Relaxed structures: In2AlGa13Sb16

A second Al atom was put on Ga sites at different distances from the first, in Al-doped InGa7Sb8. All runs used one cell of 32 atoms, in which the atoms and the lattice relaxed.

In2AlGa13Sb16 (Amm2), relaxed in HSE06:
{"group": "Amm2", "cell": {"a": 8.766, "b": 17.509, "c": 12.362}, "sites": [["Al", "2b", 0.5, 0, 0.9996], ["Ga", "2a", 0, 0, 0.4996], ["Ga", "4d", 0, 0.2469, 0.5002], ["Ga", "4e", 0.5, 0.2468, 0.0004], ["Ga", "8f", 0.2497, 0.127, 0.2503], ["Ga", "8f", 0.2498, 0.1269, 0.7497], ["In", "2a", 0, 0, 0.9997], ["In", "2b", 0.5, 0, 0.4999], ["Sb", "4c", 0.2401, 0, 0.3689], ["Sb", "4c", 0.2595, 0, 0.8684], ["Sb", "4d", 0, 0.1237, 0.6253], ["Sb", "4d", 0, 0.132, 0.1285], ["Sb", "4e", 0.5, 0.1238, 0.1262], ["Sb", "4e", 0.5, 0.1319, 0.6284], ["Sb", "8f", 0.25, 0.2499, 0.8771]]}

In2AlGa13Sb16 (Amm2), relaxed in PBEsol:
{"group": "Amm2", "cell": {"a": 8.753, "b": 17.455, "c": 12.29}, "sites": [["Al", "2b", 0.5, 0, 0.9995], ["Ga", "2a", 0, 0, 0.4996], ["Ga", "4d", 0, 0.2468, 0.5], ["Ga", "4e", 0.5, 0.2467, 0.0002], ["Ga", "8f", 0.2495, 0.127, 0.7494], ["Ga", "8f", 0.2498, 0.1271, 0.2504], ["In", "2a", 0, 0, 0.9998], ["In", "2b", 0.5, 0, 0.5], ["Sb", "4c", 0.2398, 0, 0.3689], ["Sb", "4c", 0.2593, 0, 0.8678], ["Sb", "4d", 0, 0.1237, 0.6252], ["Sb", "4d", 0, 0.1322, 0.1288], ["Sb", "4e", 0.5, 0.124, 0.1266], ["Sb", "4e", 0.5, 0.1322, 0.6286], ["Sb", "8f", 0.2499, 0.2498, 0.8773]]}

In2AlGa13Sb16 (Amm2), relaxed in r2SCAN:
{"group": "Amm2", "cell": {"a": 8.763, "b": 17.498, "c": 12.351}, "sites": [["Al", "2b", 0.5, 0, 0.9995], ["Ga", "2a", 0, 0, 0.4995], ["Ga", "4d", 0, 0.2468, 0.5002], ["Ga", "4e", 0.5, 0.2467, 0.0005], ["Ga", "8f", 0.2496, 0.1271, 0.2504], ["Ga", "8f", 0.2497, 0.127, 0.7496], ["In", "2a", 0, 0, 0.9997], ["In", "2b", 0.5, 0, 0.4999], ["Sb", "4c", 0.2398, 0, 0.3687], ["Sb", "4c", 0.2596, 0, 0.8679], ["Sb", "4d", 0, 0.1236, 0.6252], ["Sb", "4d", 0, 0.1323, 0.1287], ["Sb", "4e", 0.5, 0.1239, 0.1265], ["Sb", "4e", 0.5, 0.1322, 0.6285], ["Sb", "8f", 0.2499, 0.2498, 0.8773]]}

InAlGa6Sb8 (Pm), close pair, relaxed in HSE06:
{"group": "Pm", "cell": {"a": 10.719, "b": 8.769, "c": 10.72, "beta": 109.54}, "sites": [["Al", "1b", 0.7536, 0.5, 0.2473], ["Al", "1b", 0.9999, 0.5, 0.9997], ["Ga", "1a", 0.2532, 0, 0.747], ["Ga", "1a", 0.4997, 0, 0.4995], ["Ga", "1a", 0.747, 0, 0.2532], ["Ga", "1b", 0.2473, 0.5, 0.7535], ["Ga", "2c", 0.1237, 0.2495, 0.3774], ["Ga", "2c", 0.3769, 0.2493, 0.123], ["Ga", "2c", 0.6226, 0.2496, 0.8763], ["Ga", "2c", 0.8767, 0.2497, 0.6233], ["In", "1a", 0.9995, 0, 0.9999], ["In", "1b", 0.4998, 0.5, 0.4999], ["Sb", "1a", 0.2599, 0, 0.9963], ["Sb", "1a", 0.5015, 0, 0.7487], ["Sb", "1a", 0.7491, 0, 0.5017], ["Sb", "1a", 0.9966, 0, 0.2606], ["Sb", "1b", 0.0032, 0.5, 0.2502], ["Sb", "1b", 0.2501, 0.5, 0.0023], ["Sb", "1b", 0.4964, 0.5, 0.7602], ["Sb", "1b", 0.7605, 0.5, 0.4972], ["Sb", "2c", 0.127, 0.25, 0.6272], ["Sb", "2c", 0.3692, 0.24, 0.3689], ["Sb", "2c", 0.6269, 0.2494, 0.1266], ["Sb", "2c", 0.8684, 0.2595, 0.8687]]}

InAlGa6Sb8 (Pm), close pair, relaxed in PBEsol:
{"group": "Pm", "cell": {"a": 10.669, "b": 8.738, "c": 10.67, "beta": 109.57}, "sites": [["Al", "1b", 0.7537, 0.5, 0.247], ["Al", "1b", 0, 0.5, 0.9997], ["Ga", "1a", 0.2531, 0, 0.7467], ["Ga", "1a", 0.4999, 0, 0.4994], ["Ga", "1a", 0.7467, 0, 0.2532], ["Ga", "1b", 0.247, 0.5, 0.7536], ["Ga", "2c", 0.124, 0.2494, 0.3777], ["Ga", "2c", 0.3769, 0.2492, 0.1229], ["Ga", "2c", 0.6222, 0.2493, 0.876], ["Ga", "2c", 0.8767, 0.2494, 0.6231], ["In", "1a", 0.9994, 0, 0.0001], ["In", "1b", 0.4998, 0.5, 0.5], ["Sb", "1a", 0.26, 0, 0.9961], ["Sb", "1a", 0.5013, 0, 0.7483], ["Sb", "1a", 0.7491, 0, 0.5016], ["Sb", "1a", 0.9965, 0, 0.2613], ["Sb", "1b", 0.0041, 0.5, 0.2508], ["Sb", "1b", 0.2507, 0.5, 0.0025], ["Sb", "1b", 0.4962, 0.5, 0.7606], ["Sb", "1b", 0.7609, 0.5, 0.4975], ["Sb", "2c", 0.1271, 0.25, 0.6275], ["Sb", "2c", 0.3692, 0.2396, 0.3687], ["Sb", "2c", 0.6268, 0.2489, 0.1264], ["Sb", "2c", 0.8679, 0.2593, 0.8682]]}

InAlGa6Sb8 (Pm), close pair, relaxed in r2SCAN:
{"group": "Pm", "cell": {"a": 10.714, "b": 8.767, "c": 10.715, "beta": 109.55}, "sites": [["Al", "1b", 0.7539, 0.5, 0.2473], ["Al", "1b", 0.9999, 0.5, 0.9996], ["Ga", "1a", 0.2533, 0, 0.7468], ["Ga", "1a", 0.4997, 0, 0.4993], ["Ga", "1a", 0.7468, 0, 0.2533], ["Ga", "1b", 0.2472, 0.5, 0.7538], ["Ga", "2c", 0.1239, 0.2494, 0.3777], ["Ga", "2c", 0.377, 0.2492, 0.1229], ["Ga", "2c", 0.6223, 0.2494, 0.8762], ["Ga", "2c", 0.8767, 0.2496, 0.6232], ["In", "1a", 0.9994, 0, 0], ["In", "1b", 0.4998, 0.5, 0.5], ["Sb", "1a", 0.2602, 0, 0.996], ["Sb", "1a", 0.5013, 0, 0.7483], ["Sb", "1a", 0.749, 0, 0.5016], ["Sb", "1a", 0.9965, 0, 0.2612], ["Sb", "1b", 0.0037, 0.5, 0.2505], ["Sb", "1b", 0.2505, 0.5, 0.0024], ["Sb", "1b", 0.4962, 0.5, 0.7607], ["Sb", "1b", 0.7609, 0.5, 0.4974], ["Sb", "2c", 0.1271, 0.25, 0.6275], ["Sb", "2c", 0.369, 0.2396, 0.3686], ["Sb", "2c", 0.6269, 0.2491, 0.1265], ["Sb", "2c", 0.8679, 0.2595, 0.8683]]}

InAlGa6Sb8 (Pm), middle pair, relaxed in HSE06:
{"group": "Pm", "cell": {"a": 10.719, "b": 8.769, "c": 10.72, "beta": 109.54}, "sites": [["Al", "1a", 0.2532, 0, 0.7472], ["Al", "1b", 0.9997, 0.5, 0.9995], ["Ga", "1a", 0.4999, 0, 0.4996], ["Ga", "1a", 0.7471, 0, 0.2532], ["Ga", "1b", 0.2471, 0.5, 0.7535], ["Ga", "1b", 0.7535, 0.5, 0.2471], ["Ga", "2c", 0.1231, 0.2499, 0.3769], ["Ga", "2c", 0.3773, 0.2499, 0.1238], ["Ga", "2c", 0.6232, 0.2499, 0.8767], ["Ga", "2c", 0.8762, 0.2502, 0.6225], ["In", "1a", 0.9997, 0, 0.9998], ["In", "1b", 0.4996, 0.5, 0.5001], ["Sb", "1a", 0.2607, 0, 0.9974], ["Sb", "1a", 0.5024, 0, 0.7491], ["Sb", "1a", 0.7492, 0, 0.5015], ["Sb", "1a", 0.9965, 0, 0.2604], ["Sb", "1b", 0.0023, 0.5, 0.2497], ["Sb", "1b", 0.2501, 0.5, 0.0024], ["Sb", "1b", 0.4965, 0.5, 0.7605], ["Sb", "1b", 0.7597, 0.5, 0.4962], ["Sb", "2c", 0.1266, 0.2506, 0.6269], ["Sb", "2c", 0.369, 0.2402, 0.3692], ["Sb", "2c", 0.6272, 0.2499, 0.127], ["Sb", "2c", 0.8686, 0.2596, 0.8683]]}

InAlGa6Sb8 (Pm), middle pair, relaxed in PBEsol:
{"group": "Pm", "cell": {"a": 10.669, "b": 8.738, "c": 10.67, "beta": 109.57}, "sites": [["Al", "1a", 0.2532, 0, 0.747], ["Al", "1b", 0.9999, 0.5, 0.9994], ["Ga", "1a", 0.5, 0, 0.4995], ["Ga", "1a", 0.7469, 0, 0.2532], ["Ga", "1b", 0.2469, 0.5, 0.7536], ["Ga", "1b", 0.7536, 0.5, 0.2468], ["Ga", "2c", 0.1231, 0.25, 0.377], ["Ga", "2c", 0.3777, 0.25, 0.124], ["Ga", "2c", 0.6231, 0.2498, 0.8767], ["Ga", "2c", 0.876, 0.2502, 0.6221], ["In", "1a", 0.9997, 0, 0.9998], ["In", "1b", 0.4995, 0.5, 0.5003], ["Sb", "1a", 0.2612, 0, 0.9979], ["Sb", "1a", 0.5028, 0, 0.749], ["Sb", "1a", 0.7491, 0, 0.5014], ["Sb", "1a", 0.9964, 0, 0.2609], ["Sb", "1b", 0.0024, 0.5, 0.25], ["Sb", "1b", 0.2508, 0.5, 0.0028], ["Sb", "1b", 0.4964, 0.5, 0.7611], ["Sb", "1b", 0.7597, 0.5, 0.4959], ["Sb", "2c", 0.1264, 0.251, 0.6268], ["Sb", "2c", 0.3688, 0.2399, 0.3692], ["Sb", "2c", 0.6275, 0.2498, 0.1271], ["Sb", "2c", 0.8682, 0.2596, 0.8678]]}

InAlGa6Sb8 (Pm), middle pair, relaxed in r2SCAN:
{"group": "Pm", "cell": {"a": 10.714, "b": 8.767, "c": 10.715, "beta": 109.54}, "sites": [["Al", "1a", 0.2533, 0, 0.7472], ["Al", "1b", 0.9997, 0.5, 0.9993], ["Ga", "1a", 0.4999, 0, 0.4995], ["Ga", "1a", 0.747, 0, 0.2534], ["Ga", "1b", 0.2471, 0.5, 0.7537], ["Ga", "1b", 0.7537, 0.5, 0.247], ["Ga", "2c", 0.123, 0.25, 0.3771], ["Ga", "2c", 0.3776, 0.2499, 0.1239], ["Ga", "2c", 0.6231, 0.2498, 0.8767], ["Ga", "2c", 0.8761, 0.2503, 0.6222], ["In", "1a", 0.9996, 0, 0.9999], ["In", "1b", 0.4995, 0.5, 0.5002], ["Sb", "1a", 0.2612, 0, 0.9976], ["Sb", "1a", 0.5027, 0, 0.749], ["Sb", "1a", 0.749, 0, 0.5014], ["Sb", "1a", 0.9963, 0, 0.2609], ["Sb", "1b", 0.0023, 0.5, 0.2498], ["Sb", "1b", 0.2505, 0.5, 0.0026], ["Sb", "1b", 0.4964, 0.5, 0.761], ["Sb", "1b", 0.7599, 0.5, 0.4959], ["Sb", "2c", 0.1265, 0.2508, 0.6269], ["Sb", "2c", 0.3687, 0.2399, 0.3691], ["Sb", "2c", 0.6275, 0.2498, 0.1271], ["Sb", "2c", 0.8682, 0.2597, 0.8678]]}

InAlGa6Sb8 (Fmm2), far pair, relaxed in HSE06:
{"group": "Fmm2", "cell": {"a": 8.767, "b": 17.515, "c": 12.37}, "sites": [["Al", "4a", 0, 0, 0.4995], ["Ga", "8c", 0, 0.247, 0.5004], ["Ga", "16e", 0.25, 0.1271, 0.75], ["In", "4a", 0, 0, 0.9997], ["Sb", "8b", 0.25, 0.25, 0.3773], ["Sb", "8c", 0, 0.124, 0.6259], ["Sb", "8c", 0, 0.1318, 0.1285], ["Sb", "8d", 0.2405, 0, 0.3684]]}

InAlGa6Sb8 (Fmm2), far pair, relaxed in PBEsol:
{"group": "Fmm2", "cell": {"a": 8.734, "b": 17.438, "c": 12.306}, "sites": [["Al", "4a", 0, 0, 0.4996], ["Ga", "8c", 0, 0.247, 0.5004], ["Ga", "16e", 0.2499, 0.1273, 0.75], ["In", "4a", 0, 0, 0.9997], ["Sb", "8b", 0.25, 0.25, 0.3775], ["Sb", "8c", 0, 0.1242, 0.6261], ["Sb", "8c", 0, 0.132, 0.1286], ["Sb", "8d", 0.2406, 0, 0.3678]]}

InAlGa6Sb8 (Fmm2), far pair, relaxed in r2SCAN:
{"group": "Fmm2", "cell": {"a": 8.763, "b": 17.506, "c": 12.363}, "sites": [["Al", "4a", 0, 0, 0.4994], ["Ga", "8c", 0, 0.2469, 0.5005], ["Ga", "16e", 0.25, 0.1272, 0.75], ["In", "4a", 0, 0, 0.9997], ["Sb", "8b", 0.25, 0.25, 0.3775], ["Sb", "8c", 0, 0.1241, 0.626], ["Sb", "8c", 0, 0.1321, 0.1286], ["Sb", "8d", 0.2404, 0, 0.3679]]}
